Relaxed structures: Y2Sc4Sn3O2

Films of Y2Sc4Sn3O2 with (101) faces were cut to different thicknesses. Each has the bulk's composition, and bare surfaces. Indices refer to the conventional cell of the ordered crystal (I4/mmm). The in-plane lattice was held at the bulk's, and all atoms relaxed.

Y2Sc4Sn3O2 (I4/mmm), relaxed in PBEsol:
{"group": "I4/mmm", "cell": {"a": 4.335, "c": 23.984}, "sites": [["O", "4e", 0, 0, 0.4072], ["Sc", "8g", 0, 0.5, 0.0822], ["Sn", "2a", 0, 0, 0], ["Sn", "4e", 0, 0, 0.1743], ["Y", "4e", 0, 0, 0.3069]]}

Y2Sc4Sn3O2 (I4/mmm), relaxed in r2SCAN+D3(BJ):
{"group": "I4/mmm", "cell": {"a": 4.359, "c": 24.076}, "sites": [["O", "4e", 0, 0, 0.4075], ["Sc", "8g", 0, 0.5, 0.0817], ["Sn", "2a", 0, 0, 0], ["Sn", "4e", 0, 0, 0.1743], ["Y", "4e", 0, 0, 0.307]]}

The (101) surface of Y2Sc4Sn3O2 (I4/mmm), 4.3 Å film, relaxed in r2SCAN:
11
Lattice="4.3793 0 0 -2.1896 12.308 0 0 0 16.5638" pbc="T T F"
Sc 0 1.663 6.685
O 2.19 1.918 6.752
Y 2.19 4.167 7.144
Sn 2.19 7.385 7.418
Sc 0 9.514 7.789
Sn 2.19 11.53 8.282
Sc 2.19 1.238 8.775
Sn 0 3.367 9.146
Y 0 6.585 9.42
O 0 8.834 9.812
Sc 2.19 9.089 9.879

The (101) surface of Y2Sc4Sn3O2 (I4/mmm), 4.3 Å film, relaxed in PBEsol:
11
Lattice="4.3349 0 0 -2.1675 12.1863 0 0 0 16.5638" pbc="T T F"
Sc 0 1.645 6.715
O 2.167 1.929 6.739
Y 2.167 4.136 7.193
Sn 2.167 7.319 7.4
Sc 0 9.43 7.799
Sn 2.167 11.416 8.282
Sc 2.167 1.215 8.765
Sn 0 3.327 9.164
Y 0 6.51 9.371
O 0 8.717 9.824
Sc 2.167 9 9.849

The (101) surface of Y2Sc4Sn3O2 (I4/mmm), 4.3 Å film, relaxed in r2SCAN+D3(BJ):
11
Lattice="4.3591 0 0 -2.1796 12.2345 0 0 0 16.5638" pbc="T T F"
Sc 0 1.646 6.67
O 2.18 1.903 6.74
Y 2.18 4.151 7.131
Sn 2.18 7.343 7.423
Sc 0 9.454 7.79
Sn 2.18 11.461 8.282
Sc 2.18 1.234 8.774
Sn 0 3.344 9.14
Y 0 6.537 9.433
O 0 8.784 9.823
Sc 2.18 9.041 9.894

The (101) surface of Y2Sc4Sn3O2 (I4/mmm), 8.5 Å film, relaxed in r2SCAN:
22
Lattice="4.3793 0 0 -2.1896 12.308 0 0 0 20.8291" pbc="T T F"
Sc 0 1.708 6.519
O 2.19 1.985 6.602
Y 2.19 4.201 7.028
Sn 2.19 7.434 7.475
Sc 0 9.456 7.863
Sn 2.19 11.531 8.104
Sc 2.19 1.135 8.64
Sn 0 3.367 9.035
Y 0 6.596 9.541
O 0 8.97 9.983
Sc 2.19 9.231 10.012
Sc 0 0.743 10.817
O 2.19 1.004 10.846
Y 2.19 3.378 11.288
Sn 2.19 6.607 11.794
Sc 0 8.839 12.189
Sn 2.19 10.75 12.725
Sc 2.19 0.518 12.966
Sn 0 2.54 13.354
Y 0 5.772 13.801
O 0 7.989 14.227
Sc 2.19 8.266 14.31

The (101) surface of Y2Sc4Sn3O2 (I4/mmm), 8.5 Å film, relaxed in PBEsol:
22
Lattice="4.3349 0 0 -2.1675 12.1863 0 0 0 20.8291" pbc="T T F"
Sc 0 1.691 6.572
O 2.167 2.001 6.619
Y 2.167 4.184 7.128
Sn 2.167 7.359 7.508
Sc 0 9.367 7.896
Sn 2.167 11.418 8.11
Sc 2.167 1.127 8.665
Sn 0 3.325 9.068
Y 0 6.521 9.551
O 0 8.896 9.984
Sc 2.167 9.155 10.018
Sc 0 0.72 10.811
O 2.167 0.979 10.845
Y 2.167 3.355 11.278
Sn 2.167 6.55 11.762
Sc 0 8.748 12.164
Sn 2.167 10.643 12.719
Sc 2.167 0.509 12.933
Sn 0 2.517 13.321
Y 0 5.691 13.701
O 0 7.875 14.21
Sc 2.167 8.185 14.257

The (101) surface of Y2Sc4Sn3O2 (I4/mmm), 8.5 Å film, relaxed in r2SCAN+D3(BJ):
22
Lattice="4.3591 0 0 -2.1796 12.2345 0 0 0 20.8291" pbc="T T F"
Sc 0 1.693 6.517
O 2.18 1.97 6.599
Y 2.18 4.188 7.027
Sn 2.18 7.39 7.481
Sc 0 9.403 7.865
Sn 2.18 11.46 8.107
Sc 2.18 1.129 8.641
Sn 0 3.348 9.035
Y 0 6.55 9.548
O 0 8.921 9.988
Sc 2.18 9.182 10.018
Sc 0 0.733 10.811
O 2.18 0.993 10.841
Y 2.18 3.364 11.281
Sn 2.18 6.566 11.794
Sc 0 8.785 12.189
Sn 2.18 10.689 12.723
Sc 2.18 0.512 12.964
Sn 0 2.524 13.348
Y 0 5.726 13.802
O 0 7.944 14.23
Sc 2.18 8.221 14.312

The (101) surface of Y2Sc4Sn3O2 (I4/mmm), 12.8 Å film, relaxed in r2SCAN:
33
Lattice="4.3793 0 0 -2.1896 12.308 0 0 0 25.0945" pbc="T T F"
Sc 0 1.719 6.493
O 2.19 1.996 6.586
Y 2.19 4.222 7.016
Sn 2.19 7.428 7.456
Sc 0 9.428 7.849
Sn 2.19 11.526 8.061
Sc 2.19 1.127 8.599
Sn 0 3.387 9.015
Y 0 6.57 9.563
O 0 8.965 9.968
Sc 2.19 9.216 10.004
Sc 0 0.758 10.75
O 2.19 1.031 10.792
Y 2.19 3.395 11.258
Sn 2.19 6.626 11.796
Sc 0 8.818 12.18
Sn 2.19 10.752 12.547
Sc 2.19 0.377 12.914
Sn 0 2.57 13.298
Y 0 5.8 13.837
O 0 8.165 14.303
Sc 2.19 8.438 14.344
O 2.19 0.231 15.127
Sc 2.19 12.288 15.091
Y 2.19 2.626 15.531
Sn 2.19 5.809 16.08
Sc 0 8.069 16.496
Sn 2.19 9.978 17.033
Sc 0 12.076 17.246
Sn 0 1.768 17.638
Y 0 4.974 18.078
O 0 7.199 18.508
Sc 2.19 7.476 18.602

The (101) surface of Y2Sc4Sn3O2 (I4/mmm), 12.8 Å film, relaxed in PBEsol:
33
Lattice="4.3349 0 0 -2.1675 12.1863 0 0 0 25.0945" pbc="T T F"
Sc 0 1.701 6.568
O 2.167 2.009 6.623
Y 2.167 4.201 7.132
Sn 2.167 7.35 7.51
Sc 0 9.335 7.9
Sn 2.167 11.411 8.098
Sc 2.167 1.126 8.645
Sn 0 3.346 9.067
Y 0 6.493 9.61
O 0 8.88 9.989
Sc 2.167 9.129 10.027
Sc 0 0.751 10.769
O 2.167 1.016 10.814
Y 2.167 3.379 11.286
Sn 2.167 6.564 11.806
Sc 0 8.726 12.18
Sn 2.167 10.646 12.547
Sc 2.167 0.379 12.915
Sn 0 2.541 13.289
Y 0 5.726 13.809
O 0 8.088 14.281
Sc 2.167 8.353 14.325
O 2.167 0.224 15.106
Sc 2.167 12.163 15.067
Y 2.167 2.612 15.485
Sn 2.167 5.759 16.027
Sc 0 7.979 16.45
Sn 2.167 9.88 16.996
Sc 0 11.957 17.195
Sn 0 1.755 17.584
Y 0 4.904 17.962
O 0 7.096 18.472
Sc 2.167 7.404 18.526

The (101) surface of Y2Sc4Sn3O2 (I4/mmm), 12.8 Å film, relaxed in r2SCAN+D3(BJ):
33
Lattice="4.3591 0 0 -2.1796 12.2345 0 0 0 25.0945" pbc="T T F"
Sc 0 1.706 6.5
O 2.18 1.982 6.592
Y 2.18 4.208 7.027
Sn 2.18 7.384 7.47
Sc 0 9.377 7.858
Sn 2.18 11.455 8.075
Sc 2.18 1.123 8.609
Sn 0 3.368 9.025
Y 0 6.526 9.578
O 0 8.914 9.977
Sc 2.18 9.166 10.014
Sc 0 0.751 10.753
O 2.18 1.022 10.795
Y 2.18 3.385 11.262
Sn 2.18 6.586 11.802
Sc 0 8.767 12.184
Sn 2.18 10.688 12.547
Sc 2.18 0.374 12.911
Sn 0 2.555 13.293
Y 0 5.756 13.833
O 0 8.119 14.3
Sc 2.18 8.39 14.341
O 2.18 0.226 15.117
Sc 2.18 12.21 15.08
Y 2.18 2.615 15.516
Sn 2.18 5.773 16.07
Sc 0 8.018 16.485
Sn 2.18 9.92 17.019
Sc 0 11.998 17.237
Sn 0 1.757 17.625
Y 0 4.932 18.067
O 0 7.159 18.503
Sc 2.18 7.435 18.594
